Relaxed structures: CuAlSe2

In CuAlSe2, one Al atom in 8 was replaced by Mn, Sb or Bi. All runs used one cell of 32 atoms, in which the atoms and the lattice relaxed.

CuAlSe2 (I-42d), relaxed in r2SCAN+rVV10:
{"group": "I-42d", "cell": {"a": 5.574, "c": 11.005}, "sites": [["Al", "4b", 0, 0, 0.5], ["Cu", "4a", 0, 0, 0], ["Se", "8d", 0.2483, 0.75, 0.625]]}

CuAlSe2 (I-42d), relaxed in HSEsol:
{"group": "I-42d", "cell": {"a": 5.571, "c": 10.964}, "sites": [["Al", "4b", 0, 0, 0.5], ["Cu", "4a", 0, 0, 0], ["Se", "8d", 0.2467, 0.75, 0.625]]}

Mn substituting for Al in CuAlSe2 (I-42d), 1 in 8, spin-polarized, relaxed in r2SCAN:
{"group": "I-4", "cell": {"a": 7.903, "c": 22.266}, "sites": [["Al", "2b", 0, 0, 0.5], ["Al", "2c", 0, 0.5, 0.25], ["Al", "2d", 0, 0.5, 0.75], ["Al", "8g", 0.2464, 0.2512, 0.6252], ["Cu", "4e", 0, 0, 0.2471], ["Cu", "4f", 0, 0.5, 0.5023], ["Cu", "8g", 0.2465, 0.7506, 0.6258], ["Mn", "2a", 0, 0, 0], ["Se", "8g", 0.0003, 0.2548, 0.9348], ["Se", "8g", 0.0012, 0.2476, 0.6895], ["Se", "8g", 0.0015, 0.7507, 0.4377], ["Se", "8g", 0.0016, 0.2533, 0.1866]]}

Mn substituting for Al in CuAlSe2 (I-42d), 1 in 8, spin-polarized, relaxed in PBEsol:
{"group": "I-4", "cell": {"a": 7.841, "c": 22.149}, "sites": [["Al", "2b", 0, 0, 0.5], ["Al", "2c", 0, 0.5, 0.25], ["Al", "2d", 0, 0.5, 0.75], ["Al", "8g", 0.2478, 0.7479, 0.8754], ["Cu", "4e", 0, 0, 0.2479], ["Cu", "4f", 0, 0.5, 0.5023], ["Cu", "8g", 0.2466, 0.7505, 0.6254], ["Mn", "2a", 0, 0, 0], ["Se", "8g", 0.0007, 0.754, 0.6887], ["Se", "8g", 0.001, 0.2522, 0.4378], ["Se", "8g", 0.0015, 0.75, 0.1866], ["Se", "8g", 0.0035, 0.2526, 0.9365]]}

Mn substituting for Al in CuAlSe2 (I-42d), 1 in 8, spin-polarized, relaxed in r2SCAN+rVV10:
{"group": "I-4", "cell": {"a": 7.868, "c": 22.195}, "sites": [["Al", "2b", 0, 0, 0.5], ["Al", "2c", 0, 0.5, 0.25], ["Al", "2d", 0, 0.5, 0.75], ["Al", "8g", 0.2465, 0.2513, 0.6251], ["Cu", "4e", 0, 0, 0.247], ["Cu", "4f", 0, 0.5, 0.5022], ["Cu", "8g", 0.2463, 0.751, 0.6259], ["Mn", "2a", 0, 0, 0], ["Se", "8g", 0.0009, 0.247, 0.6895], ["Se", "8g", 0.001, 0.255, 0.9349], ["Se", "8g", 0.001, 0.2529, 0.1865], ["Se", "8g", 0.0011, 0.7502, 0.4377]]}

Mn substituting for Al in CuAlSe2 (I-42d), 1 in 8, spin-polarized, relaxed in HSE06:
{"group": "I-4", "cell": {"a": 7.951, "c": 22.359}, "sites": [["Al", "2b", 0, 0, 0.5], ["Al", "2c", 0, 0.5, 0.25], ["Al", "2d", 0, 0.5, 0.75], ["Al", "8g", 0.2451, 0.2501, 0.6258], ["Cu", "4e", 0, 0, 0.2465], ["Cu", "4f", 0, 0.5, 0.5023], ["Cu", "8g", 0.2467, 0.7517, 0.6262], ["Mn", "2a", 0, 0, 0], ["Se", "8g", 0.0016, 0.7447, 0.9337], ["Se", "8g", 0.0026, 0.249, 0.6899], ["Se", "8g", 0.0039, 0.753, 0.4377], ["Se", "8g", 0.0041, 0.2557, 0.1865]]}

Mn substituting for Al in CuAlSe2 (I-42d), 1 in 8, spin-polarized, relaxed in HSEsol:
{"group": "I-4", "cell": {"a": 7.853, "c": 22.188}, "sites": [["Al", "2b", 0, 0, 0.5], ["Al", "2c", 0, 0.5, 0.25], ["Al", "2d", 0, 0.5, 0.75], ["Al", "8g", 0.2456, 0.2504, 0.6255], ["Cu", "4e", 0, 0, 0.2466], ["Cu", "4f", 0, 0.5, 0.5019], ["Cu", "8g", 0.2464, 0.752, 0.6262], ["Mn", "2a", 0, 0, 0], ["Se", "8g", 0.0004, 0.256, 0.9341], ["Se", "8g", 0.0012, 0.2474, 0.6898], ["Se", "8g", 0.002, 0.2539, 0.1864], ["Se", "8g", 0.002, 0.7511, 0.4377]]}

Sb substituting for Al in CuAlSe2 (I-42d), 1 in 8, relaxed in r2SCAN:
{"group": "I-4", "cell": {"a": 7.968, "c": 22.432}, "sites": [["Al", "2b", 0, 0, 0.5], ["Al", "2c", 0, 0.5, 0.25], ["Al", "2d", 0, 0.5, 0.75], ["Al", "8g", 0.2414, 0.2452, 0.6281], ["Cu", "4e", 0, 0, 0.2435], ["Cu", "4f", 0, 0.5, 0.0008], ["Cu", "8g", 0.2419, 0.2449, 0.3724], ["Sb", "2a", 0, 0, 0], ["Se", "8g", 0.0003, 0.7563, 0.6924], ["Se", "8g", 0.0005, 0.7228, 0.9276], ["Se", "8g", 0.0029, 0.2565, 0.1859], ["Se", "8g", 0.0033, 0.7524, 0.4375]]}

Sb substituting for Al in CuAlSe2 (I-42d), 1 in 8, relaxed in PBEsol:
{"group": "I-4", "cell": {"a": 7.91, "c": 22.36}, "sites": [["Al", "2b", 0, 0, 0.5], ["Al", "2c", 0, 0.5, 0.25], ["Al", "2d", 0, 0.5, 0.75], ["Al", "8g", 0.2418, 0.2458, 0.6279], ["Cu", "4e", 0, 0, 0.2434], ["Cu", "4f", 0, 0.5, 0.0012], ["Cu", "8g", 0.2411, 0.2443, 0.3725], ["Sb", "2a", 0, 0, 0], ["Se", "8g", 0.0003, 0.746, 0.1858], ["Se", "8g", 0.001, 0.7499, 0.4375], ["Se", "8g", 0.0025, 0.7588, 0.6923], ["Se", "8g", 0.0026, 0.2795, 0.928]]}

Sb substituting for Al in CuAlSe2 (I-42d), 1 in 8, relaxed in r2SCAN+rVV10:
{"group": "I-4", "cell": {"a": 7.933, "c": 22.356}, "sites": [["Al", "2b", 0, 0, 0.5], ["Al", "2c", 0, 0.5, 0.25], ["Al", "2d", 0, 0.5, 0.75], ["Al", "8g", 0.2414, 0.2452, 0.6281], ["Cu", "4e", 0, 0, 0.2431], ["Cu", "4f", 0, 0.5, 0.001], ["Cu", "8g", 0.2413, 0.2446, 0.3725], ["Sb", "2a", 0, 0, 0], ["Se", "8g", 0.0002, 0.2778, 0.9275], ["Se", "8g", 0.0008, 0.7571, 0.6925], ["Se", "8g", 0.0023, 0.2563, 0.1858], ["Se", "8g", 0.003, 0.7519, 0.4376]]}

Sb substituting for Al in CuAlSe2 (I-42d), 1 in 8, relaxed in HSE06:
{"group": "I-4", "cell": {"a": 8.022, "c": 22.454}, "sites": [["Al", "2b", 0, 0, 0.5], ["Al", "2c", 0, 0.5, 0.25], ["Al", "2d", 0, 0.5, 0.75], ["Al", "8g", 0.2408, 0.2452, 0.6282], ["Cu", "4e", 0, 0, 0.2435], ["Cu", "4f", 0, 0.5, 0.0014], ["Cu", "8g", 0.2421, 0.2457, 0.3724], ["Sb", "2a", 0, 0, 0], ["Se", "8g", 0.0011, 0.2461, 0.6924], ["Se", "8g", 0.0031, 0.7254, 0.928], ["Se", "8g", 0.0054, 0.755, 0.4374], ["Se", "8g", 0.0057, 0.2585, 0.186]]}

Sb substituting for Al in CuAlSe2 (I-42d), 1 in 8, relaxed in HSEsol:
{"group": "I-4", "cell": {"a": 7.926, "c": 22.277}, "sites": [["Al", "2b", 0, 0, 0.5], ["Al", "2c", 0, 0.5, 0.25], ["Al", "2d", 0, 0.5, 0.75], ["Al", "8g", 0.241, 0.2453, 0.6281], ["Cu", "4e", 0, 0, 0.2434], ["Cu", "4f", 0, 0.5, 0.0016], ["Cu", "8g", 0.2417, 0.2453, 0.3724], ["Sb", "2a", 0, 0, 0], ["Se", "8g", 0.0004, 0.7558, 0.6924], ["Se", "8g", 0.0011, 0.7235, 0.928], ["Se", "8g", 0.0035, 0.2569, 0.1859], ["Se", "8g", 0.0037, 0.7532, 0.4374]]}

Bi substituting for Al in CuAlSe2 (I-42d), 1 in 8, relaxed in r2SCAN:
{"group": "I-4", "cell": {"a": 7.978, "c": 22.464}, "sites": [["Al", "2b", 0, 0, 0.5], ["Al", "2c", 0, 0.5, 0.25], ["Al", "2d", 0, 0.5, 0.75], ["Al", "8g", 0.2408, 0.2445, 0.6285], ["Bi", "2a", 0, 0, 0], ["Cu", "4e", 0, 0, 0.2428], ["Cu", "4f", 0, 0.5, 0.0008], ["Cu", "8g", 0.2406, 0.2443, 0.372], ["Se", "8g", 0.0002, 0.7571, 0.6929], ["Se", "8g", 0.0007, 0.7199, 0.9263], ["Se", "8g", 0.0029, 0.2571, 0.1858], ["Se", "8g", 0.0034, 0.7524, 0.4376]]}

Bi substituting for Al in CuAlSe2 (I-42d), 1 in 8, relaxed in PBEsol:
{"group": "I-4", "cell": {"a": 7.92, "c": 22.389}, "sites": [["Al", "2b", 0, 0, 0.5], ["Al", "2c", 0, 0.5, 0.25], ["Al", "2d", 0, 0.5, 0.75], ["Al", "8g", 0.2414, 0.245, 0.6283], ["Bi", "2a", 0, 0, 0], ["Cu", "4e", 0, 0, 0.2427], ["Cu", "4f", 0, 0.5, 0.0012], ["Cu", "8g", 0.2396, 0.2435, 0.3721], ["Se", "8g", 0.0004, 0.7454, 0.1856], ["Se", "8g", 0.0011, 0.7498, 0.4376], ["Se", "8g", 0.0023, 0.7597, 0.6929], ["Se", "8g", 0.0024, 0.2826, 0.9266]]}

Bi substituting for Al in CuAlSe2 (I-42d), 1 in 8, relaxed in r2SCAN+rVV10:
{"group": "I-4", "cell": {"a": 7.942, "c": 22.385}, "sites": [["Al", "2b", 0, 0, 0.5], ["Al", "2c", 0, 0.5, 0.25], ["Al", "2d", 0, 0.5, 0.75], ["Al", "8g", 0.2408, 0.2444, 0.6285], ["Bi", "2a", 0, 0, 0], ["Cu", "4e", 0, 0, 0.2424], ["Cu", "4f", 0, 0.5, 0.001], ["Cu", "8g", 0.2399, 0.244, 0.3721], ["Se", "8g", 0, 0.7193, 0.9262], ["Se", "8g", 0.0006, 0.7579, 0.693], ["Se", "8g", 0.0022, 0.2569, 0.1857], ["Se", "8g", 0.0031, 0.7519, 0.4377]]}

Bi substituting for Al in CuAlSe2 (I-42d), 1 in 8, relaxed in HSE06:
{"group": "I-4", "cell": {"a": 8.033, "c": 22.485}, "sites": [["Al", "2b", 0, 0, 0.5], ["Al", "2c", 0, 0.5, 0.25], ["Al", "2d", 0, 0.5, 0.75], ["Al", "8g", 0.2401, 0.2445, 0.6286], ["Bi", "2a", 0, 0, 0], ["Cu", "4e", 0, 0, 0.2428], ["Cu", "4f", 0, 0.5, 0.0014], ["Cu", "8g", 0.2409, 0.245, 0.3719], ["Se", "8g", 0.0013, 0.2453, 0.6929], ["Se", "8g", 0.0032, 0.7221, 0.9266], ["Se", "8g", 0.0055, 0.7551, 0.4374], ["Se", "8g", 0.0057, 0.2592, 0.1859]]}

Bi substituting for Al in CuAlSe2 (I-42d), 1 in 8, relaxed in HSEsol:
{"group": "I-4", "cell": {"a": 7.936, "c": 22.306}, "sites": [["Al", "2b", 0, 0, 0.5], ["Al", "2c", 0, 0.5, 0.25], ["Al", "2d", 0, 0.5, 0.75], ["Al", "8g", 0.2404, 0.2445, 0.6285], ["Bi", "2a", 0, 0, 0], ["Cu", "4e", 0, 0, 0.2426], ["Cu", "4f", 0, 0.5, 0.0016], ["Cu", "8g", 0.2404, 0.2446, 0.372], ["Se", "8g", 0.0002, 0.7567, 0.6929], ["Se", "8g", 0.0012, 0.7203, 0.9267], ["Se", "8g", 0.0035, 0.2576, 0.1857], ["Se", "8g", 0.0038, 0.7532, 0.4375]]}
